Cs3TcO4 (I-42m)

Cs3TcO4 was built from Cs3ReO4 (I-42m) by replacing Re by Tc.

Method
Structure relaxed by HSE06 in the program VASP. Also run on that structure: PBEsol+SOC (VASP). Relaxed separately: r2SCAN (VASP) and the machine-learned potential MACE-MPA-0+D3(BJ).

Computing times, on virtual CPUs of a shared Intel Xeon server
Method | k-points | One run
HSE06 (VASP) | 3×3×3 | 4.4 min on 12 CPUs
r2SCAN (VASP) | 5×5×5 | 3.1 min on 1 CPU
PBEsol+SOC (VASP) | 5×5×5 | 4.2 min on 2 CPUs
mTASK (VASP) | 5×5×5 | 2.9 min on 1 CPU
r2SCAN0 (VASP) | 3×3×3 | 3.5 min on 12 CPUs
MACE-MPA-0+D3(BJ) | n/a | under 1 s on 1 CPU
One run is the wall time to compute the 8-atom cell from scratch, at fixed geometry with those k-points, plus any analysis of its bands, orbitals and charges, which differs between methods. Semilocal runs correct the energies, forces and stresses of HSE06 (VASP) for a coarse k-mesh, and a single run's time leaves them out.

A machine-learned potential finds that this structure, once disturbed, distorts and gains at least 14 meV per atom. The HSE06 k-mesh is coarse, which can put its gap about 0.05 eV off.

Properties
Property | Method and value
Band gap (eV) | HSE06 gives 2.16, r2SCAN gives 1.19, PBEsol+SOC gives 0.69
Formation energy (eV/atom) | HSE06 gives −1.569, r2SCAN gives −1.738
Volume per atom (Å³) | HSE06 gives 24.78, r2SCAN gives 24.16, MACE-MPA-0+D3(BJ) gives 24.43
Harmonic-mean electron mass (m_e) | HSE06 gives 1.024, r2SCAN gives 1.228

In HSE06 the gap is indirect. r2SCAN0 typically makes a semiconductor's gap 0.7 eV too wide. The hybrid r2SCAN0 in the program VASP disagrees on the band gap, giving 3.13 eV. PBEsol+DMFT in the program w2dynamics has no result, as its Monte Carlo chains stayed in different states.

Stability
At 0 K, MACE-MPA-0+D3(BJ) finds a vibration that is very soft or unstable.

Structure
{"space_group": "I-42m (No. 121)", "abc_angstrom": [6.681, 6.681, 8.883], "angles": [90, 90, 90], "sites": [["O", "8i", 0.179, 0.179, 0.4319], ["Cs", "2a", 0, 0, 0], ["Cs", "4d", 0, 0.5, 0.25], ["Tc", "2b", 0, 0, 0.5]]}

Cs has 4 O at 2.94 to 3.09 Å; Tc has 4 O at 1.80 Å.